Relaxed structures: CuGaS2

In CuGaS2, every Ga atom was replaced by Al or In. Each began in the structure of CuGaS2, and the atoms and the lattice relaxed within its symmetry.

CuAlS2 (I-42d), held on the lattice of CuGaS2, relaxed in PBEsol (VASP):
{"group": "I-42d", "cell": {"a": 5.283, "c": 10.481}, "sites": [["Al", "4b", 0, 0, 0.5], ["Cu", "4a", 0, 0, 0], ["S", "8d", 0.2474, 0.25, 0.625]]}
